Relaxed structures: PtNi5Al6

In PtNi5Al6, every Ni atom was replaced by Cu or Ru. Each began in the structure of PtNi5Al6, and the atoms and the lattice relaxed within its symmetry.

PtNi5Al6 (Cmmm), relaxed in r2SCAN (VASP):
{"group": "Cmmm", "cell": {"a": 4.104, "b": 12.317, "c": 5.797}, "sites": [["Al", "4l", 0, 0.5, 0.2383], ["Al", "8n", 0, 0.1714, 0.245], ["Ni", "2a", 0, 0, 0], ["Ni", "4i", 0, 0.3353, 0], ["Ni", "4j", 0, 0.3343, 0.5], ["Pt", "2d", 0, 0, 0.5]]}

PtNi5Al6 (Cmmm), relaxed in PBEsol (Quantum ESPRESSO):
{"group": "Cmmm", "cell": {"a": 4.101, "b": 12.308, "c": 5.797}, "sites": [["Al", "4l", 0, 0.5, 0.2383], ["Al", "8n", 0, 0.1715, 0.2452], ["Ni", "2a", 0, 0, 0], ["Ni", "4i", 0, 0.3354, 0], ["Ni", "4j", 0, 0.3349, 0.5], ["Pt", "2d", 0, 0, 0.5]]}

PtRu5Al6 (Cmmm), relaxed in PBEsol (Quantum ESPRESSO):
{"group": "Cmmm", "cell": {"a": 4.213, "b": 12.639, "c": 5.97}, "sites": [["Al", "4l", 0, 0.5, 0.2442], ["Al", "8n", 0, 0.1701, 0.247], ["Pt", "2d", 0, 0, 0.5], ["Ru", "2a", 0, 0, 0], ["Ru", "4i", 0, 0.3352, 0], ["Ru", "4j", 0, 0.335, 0.5]]}

PtRu5Al6 (Cmmm), held on the lattice of PtNi5Al6, relaxed in r2SCAN (VASP):
{"group": "Cmmm", "cell": {"a": 4.104, "b": 12.317, "c": 5.797}, "sites": [["Al", "4l", 0, 0.5, 0.244], ["Al", "8n", 0, 0.17, 0.2474], ["Pt", "2d", 0, 0, 0.5], ["Ru", "2a", 0, 0, 0], ["Ru", "4i", 0, 0.3348, 0], ["Ru", "4j", 0, 0.3352, 0.5]]}

PtRu5Al6 (Cmmm), held on the lattice of PtNi5Al6, relaxed in PBEsol (Quantum ESPRESSO):
{"group": "Cmmm", "cell": {"a": 4.101, "b": 12.307, "c": 5.796}, "sites": [["Al", "4l", 0, 0.5, 0.2444], ["Al", "8n", 0, 0.1698, 0.2474], ["Pt", "2d", 0, 0, 0.5], ["Ru", "2a", 0, 0, 0], ["Ru", "4i", 0, 0.3348, 0], ["Ru", "4j", 0, 0.335, 0.5]]}
